Relaxed structures: GdN

Superlattices of GdN and GdC were built with (001) interfaces. Each has n planes of N and then n of C, and n was varied. Each stands free: its atoms and lattice relaxed, so the two kinds of layer share one in-plane lattice. The two pure crystals are given unstrained, in the same structure.

GdC (Fm-3m), spin-polarized, relaxed in PBEsol (VASP):
{"group": "Fm-3m", "cell": {"a": 5.077}, "sites": [["C", "4a", 0, 0, 0], ["Gd", "4b", 0, 0, 0.5]]}
